MoCoP2 (P-3m1)

This crystal was built from CrMnP2 (P-3m1; itself made from CrAs by substitution) by replacing Cr by Mo, then replacing Mn by Co.

How was it computed?
Structure relaxed by PBE in the program VASP. Relaxed separately: the machine-learned potential MACE-MPA-0.

Computing times, on virtual CPUs of a shared server
Method | k-points | One run
PBE (VASP) | 13×13×6 | not given
r2SCAN (GPAW) | 13×13×6 | 2.9 min on 2 CPUs
MACE-MPA-0 | n/a | under 1 s on 1 CPU
One run is the wall time to compute the 4-atom cell from scratch, at fixed geometry with those k-points, plus any analysis of its bands, orbitals and charges, which differs between methods.

The density of states is a broadened average over interpolated bands, and can be 20% or more from the value at the Fermi level itself. The properties listed below are for a state with no moment on Co. The formation energy's elemental references include orthorhombic P. The Fermi velocity is from interpolated bands, which at times puts it 10 to 20% too low.

What does the calculation predict?
Property | Method and value
Formation energy (eV/atom) | PBE gives −0.600, MACE-MPA-0 gives −0.593
Volume per atom (Å³) | PBE gives 13.23, MACE-MPA-0 gives 12.91
Bulk modulus (GPa) | MACE-MPA-0 gives 229
Density of states at E_F (states/eV per atom) | PBE gives 0.55
Mean Fermi velocity (10⁵ m/s) | PBE gives 3.9

It has no band gap in PBE, and the states at the Fermi level are mainly Co d and Mo d.

What is known of its stability?
At 0 K, MACE-MPA-0 finds it unstable, with imaginary vibration in a supercell of 16 atoms (down to 110i cm⁻¹).

Where are the atoms?
data_MoCoP2
_symmetry_space_group_name_H-M 'P-3m1'
_symmetry_Int_Tables_number 164
_cell_length_a 3.303
_cell_length_b 3.303
_cell_length_c 5.603
_cell_angle_alpha 90
_cell_angle_beta 90
_cell_angle_gamma 120
loop_
_atom_site_label
_atom_site_fract_x
_atom_site_fract_y
_atom_site_fract_z
P1 0.3333 0.6667 0.2139
Mo1 0 0 0.5
Co1 0 0 0